Relaxed structures: Ti8C5

In Ti8C5, one Ti atom in 16 (3-fold site) was replaced by Sc or Hf. All runs used one cell of 26 atoms, in which the atoms and the lattice relaxed.

Sc substituting for Ti (3-fold site) in Ti8C5 (R-3m), 1 in 16, relaxed in PBE (VASP):
{"group": "R3m", "cell": {"a": 6.163, "c": 29.877}, "sites": [["C", "3a", 0, 0, 0.2502], ["C", "3a", 0, 0, 0.5003], ["C", "3a", 0, 0, 0.7502], ["C", "3a", 0, 0, 0], ["C", "9b", 0.0001, 0.5, 0.7496], ["C", "9b", 0.0064, 0.5032, 0.2514], ["Sc", "3a", 0, 0, 0.8734], ["Ti", "3a", 0, 0, 0.1221], ["Ti", "3a", 0, 0, 0.3772], ["Ti", "3a", 0, 0, 0.6241], ["Ti", "9b", 0.0112, 0.5056, 0.6229], ["Ti", "9b", 0.0129, 0.5064, 0.1217], ["Ti", "9b", 0.1715, 0.3431, 0.7105], ["Ti", "9b", 0.1729, 0.3457, 0.2115]]}

Hf substituting for Ti (3-fold site) in Ti8C5 (R-3m), 1 in 16, relaxed in PBE (VASP):
{"group": "R3m", "cell": {"a": 6.163, "c": 29.855}, "sites": [["C", "3a", 0, 0, 0.25], ["C", "3a", 0, 0, 0.5001], ["C", "3a", 0, 0, 0.75], ["C", "3a", 0, 0, 0.9999], ["C", "9b", 0.1669, 0.3338, 0.5836], ["C", "9b", 0.1687, 0.3375, 0.0822], ["Hf", "3a", 0, 0, 0.1258], ["Ti", "3a", 0, 0, 0.3768], ["Ti", "3a", 0, 0, 0.6225], ["Ti", "3a", 0, 0, 0.8779], ["Ti", "9b", 0.0097, 0.5048, 0.6227], ["Ti", "9b", 0.0112, 0.5056, 0.1222], ["Ti", "9b", 0.1713, 0.3425, 0.7102], ["Ti", "9b", 0.1728, 0.3456, 0.2114]]}
